Relaxed structures: Al2AsPO8

In Al2AsPO8, every Al atom was replaced by B, V or Y. Each began in the structure of Al2AsPO8, and the atoms and the lattice relaxed within its symmetry.

V2AsPO8 (I-4), held on the lattice of Al2AsPO8, spin-polarized, relaxed in PBEsol (GPAW):
{"group": "I-4", "cell": {"a": 7.161, "c": 15.009}, "sites": [["As", "2a", 0, 0, 0], ["As", "2c", 0, 0.5, 0.25], ["O", "8g", 0.0283, 0.3221, 0.6924], ["O", "8g", 0.03, 0.8001, 0.9376], ["O", "8g", 0.0404, 0.8254, 0.4417], ["O", "8g", 0.0424, 0.3043, 0.1862], ["P", "2b", 0, 0, 0.5], ["P", "2d", 0, 0.5, 0.75], ["V", "8g", 0.2384, 0.2534, 0.6249]]}
